Relaxed structures: Y2HfPt3Si4

One point defect at a time was put into Y2HfPt3Si4: Y vacancy; Pt vacancy (8-fold site); Hf interstitial. The perfect cell has 30 atoms. Its lattice was held, and the atoms relaxed.

Y2HfPt3Si4 (P-4m2), relaxed in PBEsol:
{"group": "P-4m2", "cell": {"a": 4.115, "c": 10.485}, "sites": [["Hf", "1a", 0, 0, 0], ["Pt", "1b", 0.5, 0.5, 0], ["Pt", "2g", 0, 0.5, 0.6186], ["Si", "1c", 0.5, 0.5, 0.5], ["Si", "1d", 0, 0, 0.5], ["Si", "2g", 0, 0.5, 0.8463], ["Y", "2g", 0, 0.5, 0.2625]]}

A neutral Y vacancy in Y2HfPt3Si4 (P-4m2), 30-atom cell, relaxed in r2SCAN:
29
Lattice="4.1346 -4.1346 0 4.1346 8.2692 0 0 0 10.5612" pbc="T T T"
Hf 4.113 4.22 0.071
Hf 4.156 8.184 0.071
Si 2.115 0.031 1.644
Si 6.154 -0.031 1.644
Si 6.202 4.135 1.632
Y 4.085 -2.092 2.772
Y 4.184 2.092 2.772
Pt 2.063 0.032 4.037
Pt 2.071 4.103 4.037
Pt 6.202 4.135 4.031
Si 6.219 2.059 5.24
Si 6.185 6.21 5.24
Si 4.135 0 5.283
Si 2.067 2.067 5.321
Si 4.144 4.135 5.265
Si 8.26 4.134 5.265
Pt 4.12 -2.059 6.544
Pt 4.149 2.059 6.544
Pt 4.135 6.202 6.524
Y 2.061 -0.014 7.793
Y 2.074 4.148 7.793
Y 6.202 4.135 7.803
Si 4.135 6.202 8.904
Si 4.157 -2.131 8.954
Si 4.112 2.131 8.954
Pt 2.105 -2.07 10.49
Hf 4.135 0 10.533
Pt 6.164 2.07 10.49
Pt 2.067 2.067 10.559

A neutral Y vacancy in Y2HfPt3Si4 (P-4m2), 30-atom cell, relaxed in PBEsol:
29
Lattice="4.1152 -4.1152 0 4.1152 8.2304 0 0 0 10.4851" pbc="T T T"
Hf 4.093 4.194 0.069
Hf 4.137 8.151 0.069
Si 2.11 0.029 1.626
Si 6.12 -0.029 1.626
Si 6.173 4.115 1.618
Y 4.072 -2.075 2.75
Y 4.159 2.075 2.75
Pt 2.047 0.032 4.001
Pt 2.068 4.083 4.001
Pt 6.173 4.115 3.996
Si 4.115 0 5.235
Si 6.191 2.048 5.203
Si 4.127 4.113 5.232
Si 8.219 4.117 5.232
Si 6.155 6.182 5.203
Si 2.058 2.058 5.286
Pt 4.098 -2.045 6.499
Pt 4.132 2.045 6.499
Pt 4.115 6.173 6.486
Y 2.05 -0.012 7.74
Y 2.066 4.127 7.74
Y 6.173 4.115 7.751
Si 4.115 6.173 8.849
Si 4.137 -2.125 8.89
Si 4.093 2.125 8.89
Pt 2.092 -2.061 10.42
Hf 4.115 0 10.447
Pt 6.139 2.061 10.42
Pt 2.058 2.058 10.483

A neutral Pt vacancy (8-fold site) in Y2HfPt3Si4 (P-4m2), 30-atom cell, relaxed in r2SCAN:
{"group": "C222", "cell": {"a": 5.847, "b": 17.542, "c": 10.561}, "sites": [["Hf", "2a", 0, 0, 0], ["Hf", "4g", 0, 0.3393, 0], ["Pt", "4g", 0, 0.1633, 0], ["Pt", "4k", 0.25, 0.25, 0.6238], ["Pt", "8l", 0.2491, 0.085, 0.3866], ["Si", "2c", 0, 0.5, 0.5], ["Si", "2d", 0, 0, 0.5], ["Si", "4h", 0, 0.1701, 0.5], ["Si", "4h", 0, 0.3306, 0.5], ["Si", "4k", 0.25, 0.25, 0.8533], ["Si", "8l", 0.2431, 0.0836, 0.1595], ["Y", "4k", 0.25, 0.25, 0.2589], ["Y", "8l", 0.2491, 0.4172, 0.7322]]}

A neutral Pt vacancy (8-fold site) in Y2HfPt3Si4 (P-4m2), 30-atom cell, relaxed in PBEsol:
{"group": "C222", "cell": {"a": 5.82, "b": 17.459, "c": 10.485}, "sites": [["Hf", "2a", 0, 0, 0], ["Hf", "4g", 0, 0.3403, 0], ["Pt", "4g", 0, 0.1641, 0], ["Pt", "4k", 0.25, 0.25, 0.625], ["Pt", "8l", 0.2492, 0.0851, 0.3864], ["Si", "2c", 0, 0.5, 0.5], ["Si", "2d", 0, 0, 0.5], ["Si", "4h", 0, 0.1702, 0.5], ["Si", "4h", 0, 0.3303, 0.5], ["Si", "4k", 0.25, 0.25, 0.8545], ["Si", "8l", 0.2423, 0.0832, 0.1596], ["Y", "4k", 0.25, 0.25, 0.258], ["Y", "8l", 0.2495, 0.4172, 0.7321]]}

A neutral Hf interstitial in Y2HfPt3Si4 (P-4m2), 30-atom cell, relaxed in r2SCAN:
31
Lattice="4.1346 -4.1346 0 4.1346 8.2692 0 0 0 10.5612" pbc="T T T"
Hf 3.99 -0.181 0.059
Hf 4.28 4.182 0.059
Hf 4.135 8.203 0.055
Hf 6.202 6.135 1.492
Si 2.067 4.068 1.574
Si 2.007 0.417 1.679
Si 6.262 3.584 1.679
Y 4.135 2.001 2.87
Y 4.38 -2.029 3.106
Y 3.889 6.03 3.106
Pt 2.086 -0.101 4.04
Pt 6.183 4.102 4.04
Pt 2.067 4.068 4.113
Si 4.125 -0.019 5.343
Si 2.135 1.978 5.344
Si 6.135 2.023 5.344
Si 4.144 4.02 5.343
Si 6.202 6.135 5.291
Si 4.135 8.203 5.278
Pt 4.15 -2.133 6.49
Pt 4.119 6.134 6.49
Pt 4.135 2.001 6.628
Y 2.088 -0.01 7.678
Y 6.181 4.011 7.678
Y 2.067 4.068 7.819
Si 4.368 -2.186 8.871
Si 3.901 6.187 8.871
Si 4.135 2.001 9.053
Pt 6.202 6.135 9.613
Pt 6.151 1.865 10.517
Pt 2.118 2.136 10.517

A neutral Hf interstitial in Y2HfPt3Si4 (P-4m2), 30-atom cell, relaxed in PBEsol:
31
Lattice="4.1152 -4.1152 0 4.1152 8.2304 0 0 0 10.4851" pbc="T T T"
Hf 3.952 -0.186 0.059
Hf 4.279 4.168 0.059
Hf 4.115 8.164 0.054
Hf 6.173 6.106 1.505
Si 2.058 4.049 1.566
Si 1.989 0.435 1.666
Si 6.241 3.548 1.666
Y 4.115 1.991 2.843
Y 4.359 -2.017 3.083
Y 3.871 5.999 3.083
Pt 2.075 -0.105 4.001
Pt 6.155 4.087 4.001
Pt 2.058 4.049 4.077
Si 4.115 8.164 5.238
Si 4.105 -0.02 5.303
Si 2.119 1.965 5.304
Si 6.111 2.017 5.304
Si 4.125 4.003 5.303
Si 6.173 6.106 5.253
Pt 4.127 -2.123 6.45
Pt 4.104 6.105 6.45
Pt 4.115 1.991 6.582
Y 2.079 -0.01 7.624
Y 6.152 3.993 7.624
Y 2.058 4.049 7.758
Si 4.359 -2.177 8.81
Si 3.871 6.16 8.81
Si 4.115 1.991 8.986
Pt 6.173 6.106 9.546
Pt 6.116 1.842 10.437
Pt 2.114 2.14 10.437
